Computed properties of HfTaTi6Si8 (Pmm2)

This crystal was modelled from ZrTaTi6Si8 (Pmm2; itself made from TiSi by substitution) by replacing Zr by Hf.

Method
We optimised the atoms and lattice with plane-wave r2SCAN in VASP, keeping the symmetry. We then ran PBE (GPAW) on the result. For comparison we relaxed it with PBEsol (VASP) and the machine-learned potential SevenNet-l3i5.

Computing times, on virtual CPUs of a shared server
Method | k-points | One run
r2SCAN (VASP) | 8×4×4 | not given
r2SCAN (GPAW) | 8×4×4 | 5.9 min on 8 CPUs
PBEsol (VASP) | 8×4×4 | not given
PBE (GPAW) | 8×4×4 | 3.1 min on 8 CPUs
TPSS (VASP) | 8×4×4 | not given
SevenNet-l3i5 | n/a | under 1 s on 1 CPU
One run is the wall time to compute the 16-atom cell from scratch, at fixed geometry with those k-points, plus any analysis of its bands, orbitals and charges, which differs between methods.

A machine-learned potential finds that this structure, once disturbed, distorts and gains at least 131 meV per atom. The density of states is a broadened average over interpolated bands, and can be 20% or more from the value at the Fermi level itself. The k-mesh alone can make changes of about 3% in the density of states, so its trend here is hardly resolved.

Structure
The crystal is orthorhombic (Pmm2). Its primitive cell in fractional coordinates:
a, b, c = 3.633, 7.61, 8.661 Å; α, β, γ = 90°, 90°, 90°
Si 0 0.7484 0.2693
Si 0 0.2516 0.2693
Si 0.5 0.2497 0.0222
Si 0.5 0.7503 0.0222
Si 0 0.7523 0.7799
Si 0 0.2477 0.7799
Si 0.5 0.2412 0.5313
Si 0.5 0.7588 0.5313
Ti 0 0.5 0.0234
Ti 0.5 0.5 0.267
Ti 0 0 0.0236
Ti 0.5 0.5 0.7822
Ti 0.5 0 0.7794
Ti 0 0 0.527
Hf 0 0.5 0.5258
Ta 0.5 0 0.2724

Properties
Method | Formation energy (eV/atom) | Volume per atom (Å³) | Density of states within 0.4 eV of E_F (states/eV per atom)
r2SCAN | −0.467 | 14.96 | 0.55
PBEsol | −0.561 | 14.65 | 0.59
SevenNet-l3i5 | −0.493 | 15.28 | n/a
PBE | n/a | n/a | 0.60

It has no band gap in r2SCAN, and the states at the Fermi level are mainly Ti d.

Stability
At 0 K, SevenNet-l3i5 finds it unstable, with imaginary vibration at the zone centre (down to 64i cm⁻¹).